Crystal record: W2ReMo2S6Se4 (Cm)

This crystal was modelled from W2Mo3S6Se4 (Cm; itself made from MoS2 by substitution) by replacing 33.3% of the Mo by Re in an ordered pattern.

We optimised the atoms and lattice with plane-wave r2SCAN+D3(BJ) in VASP, keeping the symmetry.

Computing times, on virtual CPUs of a shared Intel Xeon server
Method | k-points | One run
r2SCAN+D3(BJ) (VASP) | 9×9×3 | not given
r2SCAN+D3(BJ) (GPAW) | 9×9×3 | 15 min on 8 CPUs
One run is the wall time to compute the 15-atom cell from scratch, at fixed geometry with those k-points, plus any analysis of its bands, orbitals and charges, which differs between methods.

The formation energy's elemental references include the S8 molecule. The density of states is a broadened average over interpolated bands, and can be 20% or more from the value at the Fermi level itself.

Property | r2SCAN+D3(BJ)
Formation energy (eV/atom) | −0.764
Volume per atom (Å³) | 19.03
Density of states within 0.4 eV of E_F (states/eV per atom) | 0.34

It has no band gap in r2SCAN+D3(BJ), and the states at the Fermi level are mainly Re d and Mo d.

Its r2SCAN+D3(BJ) energy of mixing from W2Mo3S6Se4 and W2Re3S6Se4 in the Cm structure is +21 meV/atom.

The crystal is monoclinic (Cm). Its primitive cell in POSCAR format:
W2ReMo2S6Se4
1.0
0 -3.2565 0
-7.8713 1.6282 0.1743
0.2762 0 -11.1452
S Se Re Mo W
6 4 1 2 2
Direct
0.5883 0.1766 0.5836
0.387 0.7739 0.9875
0.5453 0.0907 0.1499
0.7872 0.5743 0.1813
0.9482 0.8965 0.3504
0.3467 0.6933 0.5443
0.7584 0.5168 0.7563
0.98 0.96 0.7812
0.1513 0.3025 0.9603
0.1772 0.3545 0.3726
0.9963 0.9925 0.0081
0.8003 0.6007 0.3963
0.6026 0.2052 0.798
0.4001 0.8003 0.2018
0.2011 0.4021 0.5984